Crystal record: Sr2PtSe (P4/mmm)

This crystal was modelled from Ba2PtSe (P4/mmm) by replacing Ba by Sr.

How was it computed?
VASP relaxed the cell in r2SCAN, with PBE PAW potentials (Se, Sr_sv, Pt), a 520 eV cutoff, Gaussian smearing of 0.02 eV. That geometry also served for the hybrid HSE06 (VASP) and PBEsol+SOC (GPAW). A copy was also relaxed with PBEsol (Quantum ESPRESSO).

Computing times, on virtual CPUs of a shared Intel Xeon server
Method | k-points | One run
r2SCAN (VASP) | 6×6×4 | not given
PBEsol (Quantum ESPRESSO) | 6×6×4 | not given
PBEsol+SOC (GPAW) | 6×6×4 | 50 s on 2 CPUs
MS2 (GPAW) | 6×6×4 | 1.7 min on 2 CPUs
DD-RSH-CAM (VASP) | 4×4×3 | not given
HSE06 (VASP) | 4×4×3 | not given
RPA@r2SCAN (VASP) | n/a | not given
One run is the wall time to compute the 4-atom cell from scratch, at fixed geometry with those k-points, plus any analysis of its bands, orbitals and charges, which differs between methods. One run of DD-RSH-CAM (VASP) leaves out the run for its permittivity. Semilocal runs correct the energies, forces and stresses of HSE06 (VASP) for a coarse k-mesh, and a single run's time leaves them out. The RPA's time for a cell covers about twenty starts of its program, on the primitive cell and several k-meshes, which count as one run.

The HSE06 k-mesh is coarse, which can put its gap about 0.05 eV off.

Where are the atoms?
The crystal is tetragonal, P4/mmm (No. 123), with a = 4.392 Å, c = 6.216 Å. Its sites are Se 1c (1/2, 1/2, 0); Sr 1a (0, 0, 0), 1d (1/2, 1/2, 1/2); Pt 1b (0, 0, 1/2).

What does the calculation predict?
Property | Method and value
Band gap (eV) | r2SCAN gives 1.51, HSE06 gives 1.77, PBEsol gives 1.16, PBEsol+SOC gives 0.78
Formation energy (eV/atom) | r2SCAN gives −1.510, PBEsol gives −1.247
Volume per atom (Å³) | r2SCAN gives 29.97, PBEsol gives 28.67
Bulk modulus (GPa) | PBEsol gives 47
Harmonic-mean electron mass (m_e) | r2SCAN gives 0.212, HSE06 gives 0.197, PBEsol gives 0.173
Shear modulus (GPa) | PBEsol gives 25
Debye temperature from elasticity (K) | PBEsol gives 213
Highest TO phonon at Γ (cm⁻¹) | PBEsol gives 157

In r2SCAN the gap is direct; the valence edge is mainly Pt d and Pt s; the conduction edge is mainly Pt p, Sr d and Sr s.

What is known of its stability?
At 0 K, r2SCAN finds no imaginary vibration at the zone centre. The RPA's numerical error is about 5 meV per atom in a crystal with a clear gap and 15 in one without, or at times three times that, so it doesn't resolve smaller differences. In RPA@r2SCAN (VASP), at the r2SCAN geometry, this crystal's formation energy from the elements is −1.514 eV/atom.